Relaxed structures from a DFT study of interstitial W in TiO2 (P42/mnm)

They can include metastable forms and reference structures, such as a clean host or a free molecule. Learned potentials proposed many of the starting structures, and made any amorphous part.

A periodic cell (O52Ti26W), relaxed in HSE06:
79
Lattice="9.1927 0 -2.9531 0 4.5963 -8.8593 4.5963 9.1927 0" pbc="T T T"
O 8.303 10.006 -10.361
O 10.215 12.934 -10.414
O 8.189 5.506 -10.265
Ti 6.873 6.997 -10.319
O 10.124 8.332 -10.319
Ti 11.524 11.392 -10.331
W 2.287 4.4 -8.85
Ti 4.966 4.519 -8.871
O 10.583 6.02 -8.857
O 1.219 6.134 -8.853
O 3.213 7.738 -8.857
O 7.798 7.814 -8.853
Ti 4.641 9.204 -8.852
O 12.423 12.363 -8.864
Ti 9.189 4.591 -8.823
O 6.012 6.064 -8.843
Ti 9.151 9.206 -8.844
O 5.993 10.494 -8.85
O 10.6 10.622 -8.847
O 8.231 12.099 -8.85
O 3.595 5.341 -7.486
Ti 6.922 11.527 -7.471
O 0.929 3.83 -7.401
O 8.296 5.497 -7.372
Ti 11.451 6.893 -7.405
Ti 2.305 7.027 -7.362
O 5.502 8.306 -7.359
O 10.121 8.301 -7.379
O 3.695 10.057 -7.375
O 12.894 10.076 -7.368
Ti 11.561 11.448 -7.362
O 5.621 3.755 -7.307
Ti 6.928 6.907 -7.295
O 8.307 10.007 -7.346
O 3.223 3.194 -5.862
O 7.811 3.183 -5.887
Ti 4.576 4.589 -5.885
Ti 9.163 4.576 -5.888
O 5.965 6.034 -5.92
O 10.576 6.018 -5.903
O 3.208 7.771 -5.9
O 7.809 7.774 -5.886
Ti 4.694 9.208 -5.897
Ti 9.189 9.2 -5.933
O 5.96 10.606 -5.86
O 10.574 10.621 -5.915
Ti 2.301 2.291 -4.482
Ti 11.462 6.884 -4.461
O 12.77 10.086 -4.476
Ti 6.801 2.331 -4.412
O 0.892 3.717 -4.418
O 5.474 3.733 -4.442
O 10.111 3.745 -4.449
O 3.682 5.491 -4.437
O 8.278 5.475 -4.42
O 5.488 8.302 -4.415
O 10.099 8.307 -4.401
O 8.301 10.081 -4.428
Ti 6.886 6.876 -4.344
O 3.204 3.185 -2.952
O 7.798 3.17 -2.965
O 5.947 6.017 -2.983
O 12.397 7.748 -2.959
O 7.821 7.787 -2.982
Ti 4.589 9.186 -2.951
Ti 9.183 9.171 -2.992
Ti 8.86 0.112 -2.936
O 1.389 1.415 -2.928
O 5.945 1.458 -2.936
Ti 9.178 4.618 -2.929
Ti 4.577 4.692 -2.94
O 10.588 5.996 -2.945
O 3.212 7.764 -2.931
Ti 2.276 2.4 -1.544
O 5.482 3.723 -1.495
O 3.676 5.474 -1.469
O 3.602 0.746 -1.361
Ti 6.921 6.931 -1.367
O 5.529 8.426 -1.439

A periodic cell (O52Ti26W, charge +5, net moment 1 μB), relaxed in HSE06:
79
Lattice="9.1927 0 -2.9531 0 4.5963 -8.8593 4.5963 9.1927 0" pbc="T T T"
Ti 6.878 4.576 -10.372
Ti 6.866 7.21 -10.365
O 8.431 5.621 -10.32
O 10.013 8.336 -10.337
O 8.244 10.121 -10.325
Ti 11.405 11.175 -10.32
O 9.864 12.766 -10.304
O 6.022 5.824 -8.986
O 12.236 12.511 -8.966
Ti 0.196 4.612 -8.893
O 1.413 6.025 -8.853
O 3.121 7.852 -8.858
W 4.348 4.612 -8.774
Ti 9.387 4.648 -8.824
O 10.631 6.019 -8.847
O 7.711 7.836 -8.831
Ti 4.557 9.181 -8.822
Ti 9.104 9.238 -8.821
O 10.573 10.542 -8.794
O 5.968 10.591 -8.848
O 7.701 12.452 -8.843
O 5.4 3.711 -7.452
O 0.875 3.689 -7.379
O 8.303 5.508 -7.401
O 3.659 5.562 -7.427
Ti 11.48 6.946 -7.357
Ti 2.181 7.097 -7.372
O 5.43 8.256 -7.402
O 10.022 8.293 -7.378
O 3.696 10.077 -7.364
O 8.267 10.107 -7.369
O 12.896 10.154 -7.398
Ti 11.559 11.534 -7.391
Ti 6.922 6.861 -7.335
Ti 6.811 11.404 -7.299
O 3.138 3.208 -5.911
O 7.716 3.218 -5.891
Ti 9.134 4.67 -5.907
O 5.967 5.97 -5.928
O 10.577 6.038 -5.882
O 3.141 7.839 -5.893
O 7.714 7.778 -5.928
O 12.33 7.843 -5.895
Ti 4.62 9.107 -5.892
Ti 9.24 9.203 -5.934
O 5.971 10.583 -5.885
O 10.58 10.61 -5.927
Ti 4.62 4.491 -5.766
Ti 6.89 2.218 -4.454
Ti 6.802 6.899 -4.47
O 8.301 0.931 -4.42
Ti 2.268 2.325 -4.404
O 0.857 3.704 -4.401
O 5.41 3.66 -4.389
O 10.004 3.722 -4.428
O 3.683 5.506 -4.443
O 8.255 5.533 -4.442
Ti 11.444 6.964 -4.444
O 5.425 8.288 -4.419
O 9.99 8.311 -4.409
O 8.258 10.121 -4.447
O 7.711 3.268 -3
Ti 9.084 4.681 -2.979
O 5.946 5.982 -2.96
O 10.556 5.969 -2.997
O 7.673 7.804 -2.962
Ti 8.929 9.158 -3.045
Ti 4.541 9.28 -2.959
O 1.394 1.411 -2.939
O 3.126 3.231 -2.936
Ti 4.423 4.675 -2.907
O 6.073 1.27 -2.836
O 12.238 7.939 -2.849
Ti 2.16 2.434 -1.48
O 5.404 3.734 -1.481
Ti 6.746 6.795 -1.517
O 5.447 8.292 -1.492
O 3.674 0.923 -1.421
O 3.667 5.569 -1.446

A periodic cell (O52Ti26W, charge +2, net moment 2 μB), relaxed in HSE06:
79
Lattice="9.1927 0 -2.9531 0 4.5963 -8.8593 4.5963 9.1927 0" pbc="T T T"
Ti 6.867 6.974 -10.359
O 10.174 12.887 -10.395
O 8.201 5.46 -10.259
O 10.105 8.383 -10.302
O 8.269 10.048 -10.342
Ti 11.508 11.394 -10.301
Ti 4.929 4.499 -8.865
W 2.312 4.721 -8.85
O 1.07 6.257 -8.855
O 3.211 7.805 -8.852
O 7.802 7.801 -8.858
O 5.975 10.614 -8.851
O 12.436 12.343 -8.867
Ti 9.257 4.65 -8.813
O 6.01 6.032 -8.84
O 10.586 6.029 -8.847
Ti 9.228 9.125 -8.84
Ti 4.588 9.181 -8.849
O 10.597 10.62 -8.828
O 7.95 12.239 -8.848
O 1.029 3.851 -7.49
O 3.636 5.396 -7.434
O 8.312 5.497 -7.404
Ti 6.926 6.91 -7.376
Ti 2.286 6.977 -7.375
O 5.514 8.316 -7.377
O 10.108 8.312 -7.372
O 3.703 10.056 -7.368
Ti 11.601 11.481 -7.396
O 5.593 3.709 -7.318
O 8.283 10.039 -7.35
O 12.928 10.074 -7.346
Ti 6.913 11.307 -7.317
O 3.203 3.167 -5.917
O 7.811 3.187 -5.886
Ti 4.597 4.573 -5.886
Ti 9.135 4.566 -5.891
O 5.98 6.022 -5.918
O 10.593 6.027 -5.915
O 3.227 7.799 -5.868
O 7.797 7.77 -5.893
Ti 4.595 9.109 -5.905
Ti 9.27 9.238 -5.883
O 5.989 10.598 -5.891
O 10.584 10.6 -5.908
O 10.096 3.792 -4.458
Ti 6.906 6.918 -4.482
Ti 11.464 6.867 -4.457
O 12.795 10.046 -4.485
Ti 2.308 2.324 -4.412
Ti 6.812 2.316 -4.406
O 0.898 3.713 -4.431
O 5.479 3.711 -4.44
O 3.7 5.488 -4.439
O 8.275 5.488 -4.42
Ti 2.324 6.888 -4.389
O 5.508 8.301 -4.406
O 10.082 8.292 -4.409
O 8.298 10.073 -4.418
O 3.208 3.206 -2.984
O 7.792 3.17 -2.957
Ti 9.214 4.624 -2.98
O 5.967 6.001 -2.952
O 12.381 7.739 -2.956
Ti 9.135 9.138 -2.98
Ti 4.643 9.226 -2.962
Ti 8.826 0.065 -2.931
O 1.395 1.427 -2.946
O 5.971 1.429 -2.937
Ti 4.529 4.611 -2.941
O 10.585 5.986 -2.944
O 3.235 7.759 -2.921
O 7.794 7.762 -2.932
Ti 2.277 2.374 -1.462
O 5.491 3.725 -1.475
O 3.682 5.468 -1.471
Ti 6.897 6.697 -1.534
O 3.645 0.808 -1.408
O 5.637 8.448 -1.353

A periodic cell (O52Ti26W, charge +3, net moment 3 μB), relaxed in HSE06:
79
Lattice="9.1927 0 -2.9531 0 4.5963 -8.8593 4.5963 9.1927 0" pbc="T T T"
Ti 6.883 7.011 -10.365
O 10.189 12.901 -10.396
O 8.201 5.483 -10.261
O 10.119 8.367 -10.314
O 8.27 10.019 -10.347
Ti 11.504 11.373 -10.295
Ti 5.042 4.527 -8.859
W 2.301 4.606 -8.85
O 10.601 6.032 -8.87
O 1.173 6.216 -8.858
O 3.219 7.774 -8.856
O 7.814 7.806 -8.855
Ti 4.596 9.192 -8.851
O 5.979 10.612 -8.851
O 8.012 12.177 -8.85
O 12.428 12.348 -8.872
Ti 9.256 4.618 -8.833
O 6.027 6.058 -8.842
Ti 9.211 9.153 -8.822
O 10.592 10.616 -8.828
O 0.985 3.839 -7.491
O 3.619 5.356 -7.488
O 8.313 5.497 -7.405
Ti 6.946 6.943 -7.351
O 5.52 8.322 -7.377
O 10.113 8.308 -7.37
O 3.702 10.052 -7.366
O 12.929 10.074 -7.354
Ti 11.606 11.461 -7.377
O 5.603 3.726 -7.312
Ti 11.496 6.89 -7.344
Ti 2.281 7.052 -7.333
O 8.286 10.015 -7.344
Ti 6.934 11.325 -7.334
O 3.196 3.165 -5.918
O 7.808 3.186 -5.885
Ti 4.57 4.595 -5.893
Ti 9.12 4.587 -5.926
O 5.976 6.033 -5.923
O 10.583 6.021 -5.917
O 3.225 7.792 -5.887
O 7.808 7.771 -5.882
Ti 4.638 9.14 -5.9
Ti 9.269 9.208 -5.869
O 5.993 10.589 -5.879
O 10.582 10.605 -5.915
O 10.106 3.776 -4.458
Ti 6.894 6.901 -4.458
Ti 11.444 6.851 -4.45
O 12.786 10.063 -4.487
Ti 2.3 2.302 -4.424
Ti 6.784 2.329 -4.425
O 0.898 3.712 -4.432
O 5.461 3.717 -4.444
O 3.695 5.491 -4.442
O 8.276 5.483 -4.429
O 5.503 8.298 -4.403
O 10.077 8.294 -4.392
O 8.3 10.076 -4.412
O 3.203 3.201 -2.967
O 7.797 3.174 -2.971
Ti 9.185 4.634 -2.979
O 5.97 5.997 -2.96
O 12.364 7.731 -2.955
Ti 4.63 9.197 -2.952
Ti 9.132 9.173 -2.963
Ti 8.752 0.069 -2.939
O 1.403 1.431 -2.928
O 5.964 1.442 -2.927
Ti 4.553 4.648 -2.944
O 10.577 5.984 -2.944
O 3.22 7.756 -2.922
O 7.789 7.759 -2.928
Ti 2.263 2.461 -1.511
O 5.495 3.739 -1.479
O 3.677 5.467 -1.467
Ti 6.915 6.73 -1.519
O 3.618 0.759 -1.354
O 5.585 8.436 -1.356

A periodic cell (O52Ti26W, charge +6), relaxed in DD-RSH-CAM:
79
Lattice="9.1927 0 -2.9531 0 4.5963 -8.8593 4.5963 9.1927 0" pbc="T T T"
Ti 6.902 4.558 -10.414
Ti 6.827 7.273 -10.361
O 8.4 5.592 -10.313
O 10.031 8.365 -10.335
O 8.223 10.1 -10.326
Ti 11.413 11.084 -10.312
O 9.899 12.798 -10.315
O 6.053 5.816 -9.018
O 12.182 12.495 -9.016
Ti 0.238 4.64 -8.9
O 10.627 6.041 -8.856
O 3.122 7.861 -8.861
W 4.344 4.619 -8.773
Ti 9.421 4.667 -8.815
O 1.415 6.046 -8.846
O 7.707 7.828 -8.839
Ti 4.558 9.187 -8.823
Ti 9.087 9.232 -8.818
O 10.562 10.539 -8.795
O 5.966 10.604 -8.841
O 7.721 12.454 -8.849
O 5.403 3.723 -7.453
O 0.894 3.717 -7.377
O 8.306 5.498 -7.406
O 3.67 5.573 -7.437
Ti 11.486 6.979 -7.364
Ti 2.189 7.118 -7.373
O 5.436 8.263 -7.406
O 10.016 8.304 -7.378
O 3.696 10.056 -7.356
O 8.262 10.104 -7.369
O 12.899 10.15 -7.396
Ti 11.543 11.513 -7.386
Ti 6.927 6.845 -7.338
Ti 6.814 11.415 -7.303
O 3.141 3.202 -5.903
O 7.717 3.205 -5.897
Ti 9.124 4.652 -5.911
O 5.971 5.967 -5.93
O 10.572 6.043 -5.883
O 3.146 7.843 -5.893
O 7.716 7.767 -5.929
O 12.318 7.84 -5.889
Ti 4.654 9.098 -5.878
Ti 9.213 9.199 -5.93
O 5.979 10.589 -5.888
O 10.587 10.614 -5.924
Ti 4.616 4.476 -5.767
Ti 6.899 2.219 -4.462
Ti 6.797 6.872 -4.477
Ti 11.404 6.941 -4.47
O 8.308 0.922 -4.411
Ti 2.275 2.312 -4.401
O 0.852 3.707 -4.409
O 5.411 3.661 -4.388
O 9.998 3.729 -4.426
O 3.681 5.509 -4.449
O 8.25 5.521 -4.442
O 5.431 8.289 -4.412
O 9.982 8.319 -4.407
O 8.259 10.114 -4.432
O 7.708 3.263 -2.99
Ti 9.074 4.673 -2.977
O 5.938 5.991 -2.954
O 10.545 5.973 -2.988
O 7.671 7.787 -2.959
Ti 8.909 9.121 -3.036
Ti 4.541 9.28 -2.954
O 1.393 1.42 -2.933
O 3.118 3.24 -2.934
Ti 4.404 4.704 -2.929
O 6.123 1.265 -2.794
O 12.193 7.935 -2.795
Ti 2.166 2.455 -1.491
O 5.392 3.76 -1.482
Ti 6.745 6.795 -1.511
O 5.448 8.295 -1.48
O 3.675 0.905 -1.423
O 3.658 5.57 -1.444

A periodic cell (O52Ti26W, charge +5, net moment 1 μB), relaxed in DD-RSH-CAM:
79
Lattice="9.1927 0 -2.9531 0 4.5963 -8.8593 4.5963 9.1927 0" pbc="T T T"
Ti 6.817 7.133 -10.397
O 10.02 8.372 -10.356
Ti 11.468 11.282 -10.393
O 8.215 10.095 -10.34
O 8.124 5.367 -10.192
O 10.16 13.009 -10.212
Ti 6.856 4.602 -8.875
Ti 9.55 4.628 -8.87
W 4.248 4.663 -8.854
O 10.598 6.077 -8.873
O 5.817 6.184 -8.865
O 3.134 7.825 -8.883
O 7.746 7.815 -8.867
Ti 4.523 9.23 -8.881
Ti 9.11 9.231 -8.868
O 10.534 10.586 -8.862
O 12.425 12.217 -8.857
O 7.761 12.394 -8.857
O 1.319 6.092 -8.837
O 5.946 10.616 -8.849
O 5.562 3.829 -7.514
O 8.119 5.378 -7.528
O 0.909 3.735 -7.422
O 3.617 5.494 -7.385
Ti 11.494 6.987 -7.362
Ti 2.157 7.09 -7.443
O 10.056 8.347 -7.391
O 5.467 8.37 -7.375
O 3.645 10.048 -7.392
O 8.245 10.082 -7.375
Ti 11.505 11.272 -7.356
Ti 6.838 7.109 -7.318
O 12.853 10.032 -7.348
Ti 6.807 11.4 -7.298
Ti 9.045 4.574 -5.951
Ti 9.18 9.196 -5.953
O 3.162 3.18 -5.913
O 7.737 3.166 -5.931
O 5.962 6.059 -5.934
O 10.531 6.054 -5.944
O 3.169 7.829 -5.916
O 7.771 7.821 -5.9
Ti 4.563 9.132 -5.857
O 5.957 10.622 -5.876
O 10.541 10.605 -5.892
Ti 4.685 4.653 -5.81
O 9.977 3.751 -4.467
O 3.691 5.509 -4.464
O 8.229 5.513 -4.468
Ti 11.42 6.881 -4.512
Ti 2.367 2.324 -4.424
Ti 6.874 2.27 -4.428
O 5.455 3.737 -4.434
O 0.907 3.753 -4.393
Ti 6.881 6.946 -4.376
O 5.468 8.324 -4.415
O 10.052 8.325 -4.424
O 8.291 10.095 -4.4
O 12.844 10.082 -4.409
O 7.745 3.223 -2.975
Ti 4.441 4.602 -2.963
Ti 9.072 4.713 -2.981
O 5.948 6.05 -2.962
O 10.508 6.011 -2.975
Ti 9.214 9.213 -3.05
O 1.356 1.425 -2.939
O 5.959 1.453 -2.934
O 3.148 3.215 -2.937
O 3.156 7.783 -2.942
O 7.763 7.79 -2.928
O 12.325 7.76 -2.93
Ti 13.61 9.115 -2.936
Ti 4.657 9.221 -2.893
O 3.61 0.884 -1.476
Ti 2.055 2.399 -1.462
O 5.451 3.788 -1.503
O 3.639 5.501 -1.48
Ti 6.752 6.841 -1.509
O 5.425 8.313 -1.426

A periodic cell (O52Ti26W, charge +4), relaxed in DD-RSH-CAM:
79
Lattice="9.1927 0 -2.9531 0 4.5963 -8.8593 4.5963 9.1927 0" pbc="T T T"
Ti 6.842 7.114 -10.395
O 10.03 8.357 -10.353
Ti 11.473 11.298 -10.395
O 8.231 10.092 -10.341
O 10.157 12.969 -10.253
O 8.091 5.381 -10.2
Ti 6.756 4.586 -8.868
Ti 9.477 4.628 -8.87
W 4.323 4.733 -8.857
O 10.57 6.067 -8.867
O 5.789 6.226 -8.865
O 3.148 7.806 -8.879
O 7.755 7.812 -8.863
Ti 4.542 9.227 -8.883
Ti 9.124 9.228 -8.869
O 10.545 10.584 -8.864
O 12.425 12.235 -8.86
O 7.739 12.403 -8.858
O 1.324 6.079 -8.842
O 5.955 10.617 -8.849
O 5.56 3.783 -7.472
O 8.087 5.386 -7.516
O 0.888 3.747 -7.412
Ti 11.488 6.975 -7.377
Ti 2.177 7.054 -7.438
O 10.057 8.341 -7.39
O 5.474 8.372 -7.366
O 12.853 10.038 -7.353
O 3.65 10.05 -7.399
O 8.252 10.084 -7.376
Ti 11.502 11.291 -7.356
O 3.624 5.498 -7.338
Ti 6.861 7.097 -7.303
Ti 6.847 11.449 -7.337
O 3.173 3.188 -5.909
O 7.742 3.164 -5.923
Ti 9.05 4.572 -5.944
O 10.526 6.047 -5.942
O 5.962 6.057 -5.927
O 3.163 7.826 -5.914
O 7.771 7.82 -5.894
Ti 4.582 9.156 -5.868
Ti 9.176 9.192 -5.948
O 5.959 10.634 -5.891
O 10.548 10.596 -5.89
Ti 4.655 4.647 -5.824
O 9.987 3.742 -4.47
O 3.688 5.507 -4.457
O 8.232 5.505 -4.458
Ti 11.418 6.889 -4.516
Ti 2.347 2.316 -4.439
Ti 6.851 2.278 -4.426
O 5.457 3.735 -4.428
O 0.889 3.756 -4.404
Ti 6.851 6.91 -4.354
O 5.467 8.327 -4.417
O 10.052 8.321 -4.43
O 8.286 10.095 -4.409
O 12.842 10.085 -4.41
O 7.75 3.22 -2.973
Ti 4.461 4.604 -2.955
Ti 9.094 4.699 -2.975
O 10.521 5.999 -2.978
Ti 9.191 9.206 -3.037
O 1.351 1.427 -2.949
O 5.96 1.454 -2.934
O 3.143 3.216 -2.946
O 5.95 6.054 -2.947
O 3.155 7.78 -2.948
O 7.768 7.791 -2.935
O 12.331 7.759 -2.941
Ti 13.611 9.13 -2.941
Ti 4.643 9.22 -2.899
O 3.613 0.887 -1.524
Ti 2.083 2.383 -1.471
O 5.46 3.787 -1.506
O 3.641 5.495 -1.476
Ti 6.802 6.889 -1.465
O 5.419 8.319 -1.432

A periodic cell (O52Ti26W, charge +3, net moment 1 μB), relaxed in DD-RSH-CAM:
79
Lattice="9.1927 0 -2.9531 0 4.5963 -8.8593 4.5963 9.1927 0" pbc="T T T"
Ti 6.872 6.97 -10.361
O 8.279 10.013 -10.353
O 10.152 12.909 -10.385
O 8.238 5.478 -10.272
O 10.111 8.373 -10.305
Ti 11.517 11.417 -10.301
Ti 4.906 4.515 -8.862
W 2.3 4.596 -8.852
O 10.594 6.045 -8.861
O 1.219 6.261 -8.856
O 3.213 7.793 -8.851
O 7.796 7.796 -8.855
Ti 4.596 9.193 -8.852
O 5.984 10.592 -8.854
O 12.423 12.359 -8.866
Ti 9.235 4.651 -8.807
O 6.005 6.032 -8.848
Ti 9.21 9.143 -8.816
O 10.596 10.621 -8.834
O 7.978 12.126 -8.85
O 1.045 3.795 -7.481
O 3.545 5.389 -7.483
O 8.314 5.488 -7.405
Ti 6.903 6.93 -7.376
O 5.505 8.316 -7.374
O 10.108 8.308 -7.37
O 3.711 10.064 -7.367
Ti 11.56 11.481 -7.385
O 5.563 3.725 -7.325
Ti 2.274 7.082 -7.312
O 8.291 10.006 -7.342
O 12.925 10.077 -7.349
Ti 6.932 11.312 -7.338
O 3.202 3.152 -5.914
O 7.798 3.189 -5.892
Ti 4.587 4.56 -5.861
Ti 9.127 4.583 -5.913
O 5.97 6.024 -5.926
O 10.596 6.029 -5.904
O 3.217 7.805 -5.88
O 7.793 7.761 -5.894
Ti 4.624 9.155 -5.907
Ti 9.26 9.211 -5.883
O 6 10.582 -5.878
O 10.592 10.601 -5.907
O 5.464 3.713 -4.45
O 10.099 3.784 -4.458
Ti 6.89 6.915 -4.48
O 12.826 10.065 -4.475
Ti 2.299 2.303 -4.426
Ti 6.831 2.308 -4.413
O 0.898 3.723 -4.433
O 3.698 5.483 -4.438
O 8.282 5.482 -4.428
Ti 2.306 6.874 -4.368
Ti 11.487 6.867 -4.426
O 5.499 8.307 -4.407
O 10.075 8.301 -4.395
O 8.3 10.067 -4.412
O 3.197 3.208 -2.968
O 7.794 3.169 -2.964
Ti 9.184 4.646 -2.98
O 5.98 5.985 -2.966
Ti 9.149 9.138 -2.991
Ti 4.615 9.234 -2.984
Ti 8.89 0.084 -2.936
O 1.398 1.446 -2.932
O 5.967 1.431 -2.932
Ti 4.571 4.635 -2.937
O 10.593 5.993 -2.944
O 7.796 7.744 -2.937
O 3.226 7.766 -2.919
O 12.385 7.758 -2.95
Ti 2.264 2.476 -1.51
O 5.486 3.726 -1.479
O 3.692 5.474 -1.471
Ti 6.924 6.705 -1.535
O 3.556 0.8 -1.365
O 5.652 8.401 -1.364

A periodic cell (O52Ti26W, charge +2), relaxed in DD-RSH-CAM:
79
Lattice="9.1927 0 -2.9531 0 4.5963 -8.8593 4.5963 9.1927 0" pbc="T T T"
Ti 6.86 6.971 -10.36
O 10.182 12.882 -10.397
O 8.213 5.458 -10.264
O 10.089 8.401 -10.295
O 8.269 10.046 -10.34
Ti 11.524 11.386 -10.299
Ti 4.969 4.477 -8.868
W 2.349 4.774 -8.853
O 1.049 6.338 -8.854
O 3.199 7.778 -8.854
O 7.793 7.795 -8.854
Ti 4.552 9.138 -8.856
O 5.983 10.607 -8.852
O 7.959 12.218 -8.853
O 12.435 12.342 -8.868
Ti 9.23 4.676 -8.787
O 6.011 6.013 -8.848
O 10.578 6.035 -8.828
Ti 9.216 9.135 -8.847
O 10.608 10.624 -8.831
O 1.076 3.871 -7.537
O 3.637 5.387 -7.456
O 8.306 5.492 -7.407
Ti 2.232 6.921 -7.393
Ti 6.923 6.937 -7.352
O 5.502 8.306 -7.38
O 10.106 8.318 -7.37
O 3.704 10.043 -7.371
Ti 11.59 11.482 -7.381
O 5.599 3.705 -7.322
O 8.287 10.04 -7.346
O 12.931 10.064 -7.345
Ti 6.911 11.32 -7.34
O 3.205 3.17 -5.914
O 7.811 3.18 -5.886
Ti 4.596 4.572 -5.866
Ti 9.158 4.575 -5.873
O 5.977 6.022 -5.919
O 10.595 6.033 -5.905
O 3.225 7.795 -5.855
O 7.79 7.766 -5.898
Ti 4.593 9.106 -5.907
Ti 9.247 9.236 -5.894
O 5.995 10.61 -5.906
O 10.588 10.604 -5.906
O 10.081 3.808 -4.461
Ti 11.463 6.846 -4.47
O 12.803 10.047 -4.479
Ti 2.312 2.34 -4.422
Ti 6.828 2.31 -4.412
O 0.893 3.724 -4.433
O 5.48 3.72 -4.444
O 3.707 5.484 -4.442
O 8.27 5.491 -4.421
Ti 2.34 6.934 -4.404
Ti 6.895 6.88 -4.449
O 5.504 8.308 -4.404
O 10.083 8.299 -4.406
O 8.303 10.066 -4.419
O 1.383 1.429 -2.965
O 3.206 3.206 -2.997
O 7.781 3.172 -2.953
Ti 9.222 4.616 -2.964
O 12.395 7.749 -2.95
Ti 9.147 9.118 -3.001
Ti 4.649 9.24 -2.98
Ti 8.829 0.062 -2.935
O 5.978 1.428 -2.937
Ti 4.512 4.586 -2.943
O 5.976 6.014 -2.944
O 10.593 5.992 -2.945
O 3.237 7.758 -2.915
O 7.798 7.761 -2.939
Ti 2.233 2.327 -1.456
O 5.481 3.718 -1.475
O 3.682 5.459 -1.468
Ti 6.911 6.714 -1.505
O 3.64 0.793 -1.387
O 5.672 8.474 -1.32

A periodic cell (O52Ti26W, charge +1, net moment 1 μB), relaxed in DD-RSH-CAM:
79
Lattice="9.1927 0 -2.9531 0 4.5963 -8.8593 4.5963 9.1927 0" pbc="T T T"
Ti 6.868 6.987 -10.355
O 10.19 12.879 -10.39
O 8.196 5.461 -10.255
O 10.073 8.392 -10.299
O 8.265 10.054 -10.338
Ti 11.522 11.387 -10.309
Ti 4.99 4.505 -8.865
W 2.319 4.776 -8.853
O 1.008 6.285 -8.855
O 3.2 7.818 -8.854
O 7.795 7.806 -8.854
Ti 4.546 9.146 -8.856
Ti 9.219 9.159 -8.854
O 5.983 10.619 -8.85
O 7.951 12.238 -8.851
O 12.433 12.34 -8.867
Ti 9.239 4.655 -8.805
O 6.027 6.027 -8.843
O 10.582 6.02 -8.819
O 10.604 10.615 -8.834
O 1.006 3.86 -7.499
O 3.699 5.373 -7.45
O 8.303 5.499 -7.404
Ti 2.257 6.897 -7.416
O 5.505 8.309 -7.377
O 10.104 8.317 -7.373
O 3.709 10.05 -7.364
Ti 11.602 11.471 -7.384
O 5.608 3.704 -7.325
Ti 6.946 6.932 -7.348
O 8.282 10.048 -7.343
O 12.927 10.066 -7.35
Ti 6.916 11.343 -7.334
O 3.199 3.177 -5.919
O 7.808 3.175 -5.889
Ti 4.596 4.593 -5.894
Ti 9.168 4.588 -5.876
O 5.989 6.029 -5.916
O 10.59 6.022 -5.903
O 7.798 7.774 -5.894
Ti 4.608 9.104 -5.901
Ti 9.24 9.223 -5.897
O 6.001 10.605 -5.905
O 10.585 10.605 -5.91
O 3.238 7.79 -5.84
O 10.066 3.798 -4.457
Ti 11.451 6.862 -4.475
O 12.784 10.044 -4.489
Ti 2.306 2.328 -4.409
Ti 6.811 2.324 -4.429
O 0.892 3.715 -4.428
O 5.485 3.718 -4.445
O 3.712 5.485 -4.442
O 8.27 5.495 -4.424
Ti 2.334 6.932 -4.433
Ti 6.903 6.878 -4.424
O 5.507 8.304 -4.404
O 10.082 8.296 -4.412
O 8.309 10.068 -4.419
O 1.388 1.417 -2.976
O 3.221 3.202 -3.012
O 7.778 3.175 -2.954
Ti 4.504 4.579 -2.951
Ti 9.231 4.595 -2.962
O 12.372 7.74 -2.95
Ti 4.646 9.222 -2.961
Ti 9.152 9.153 -2.974
Ti 8.816 0.071 -2.936
O 5.98 1.43 -2.936
O 5.988 6.015 -2.944
O 10.593 5.981 -2.944
O 3.227 7.755 -2.919
O 7.796 7.769 -2.934
O 5.486 3.721 -1.473
O 3.688 5.466 -1.477
Ti 6.909 6.729 -1.493
O 3.7 0.779 -1.394
Ti 2.254 2.301 -1.435
O 5.605 8.456 -1.346

A periodic cell (O52Ti26W), relaxed in DD-RSH-CAM:
79
Lattice="9.1927 0 -2.9531 0 4.5963 -8.8593 4.5963 9.1927 0" pbc="T T T"
O 8.314 10.007 -10.356
O 10.203 12.931 -10.406
O 8.203 5.51 -10.277
Ti 6.88 6.986 -10.332
O 10.119 8.33 -10.323
Ti 11.525 11.398 -10.318
W 2.286 4.392 -8.854
Ti 4.953 4.533 -8.869
O 10.586 6.027 -8.857
O 1.238 6.139 -8.854
O 3.202 7.748 -8.857
O 7.794 7.813 -8.854
Ti 4.649 9.209 -8.853
O 8.213 12.096 -8.85
O 12.413 12.368 -8.863
Ti 9.196 4.611 -8.825
O 6.02 6.054 -8.844
Ti 9.148 9.202 -8.842
O 6 10.495 -8.85
O 10.611 10.618 -8.847
O 3.602 5.343 -7.486
Ti 6.921 11.528 -7.467
O 0.927 3.832 -7.387
O 8.299 5.502 -7.371
Ti 11.465 6.901 -7.398
Ti 2.29 7.04 -7.361
O 5.496 8.307 -7.358
O 10.114 8.298 -7.375
O 3.703 10.063 -7.374
O 12.898 10.08 -7.368
Ti 11.558 11.46 -7.363
O 5.608 3.749 -7.314
Ti 6.919 6.915 -7.301
O 8.321 10.003 -7.346
O 3.219 3.191 -5.859
O 7.805 3.185 -5.889
Ti 4.56 4.571 -5.886
Ti 9.161 4.577 -5.901
O 5.974 6.034 -5.92
O 10.587 6.016 -5.901
O 3.198 7.773 -5.902
O 7.8 7.777 -5.889
Ti 4.69 9.217 -5.894
Ti 9.195 9.196 -5.926
O 5.966 10.6 -5.851
O 10.582 10.619 -5.913
Ti 2.301 2.281 -4.468
Ti 11.465 6.871 -4.454
O 12.784 10.09 -4.466
Ti 6.806 2.318 -4.414
O 0.884 3.722 -4.422
O 5.47 3.728 -4.443
O 10.102 3.744 -4.449
O 3.689 5.488 -4.439
O 8.284 5.477 -4.42
Ti 6.875 6.873 -4.36
O 5.48 8.307 -4.412
O 10.096 8.3 -4.4
O 8.305 10.079 -4.424
O 7.787 3.179 -2.962
O 5.951 6.009 -2.99
O 12.391 7.748 -2.958
O 7.816 7.784 -2.987
Ti 9.171 9.149 -2.99
Ti 4.583 9.192 -2.951
Ti 8.883 0.084 -2.938
O 1.394 1.426 -2.931
O 5.956 1.453 -2.937
O 3.193 3.185 -2.947
Ti 9.168 4.63 -2.932
Ti 4.59 4.681 -2.946
O 10.596 5.994 -2.945
O 3.206 7.767 -2.932
Ti 2.27 2.417 -1.536
O 5.478 3.72 -1.49
O 3.688 5.475 -1.472
O 5.524 8.428 -1.454
O 3.611 0.746 -1.361
Ti 6.919 6.934 -1.372
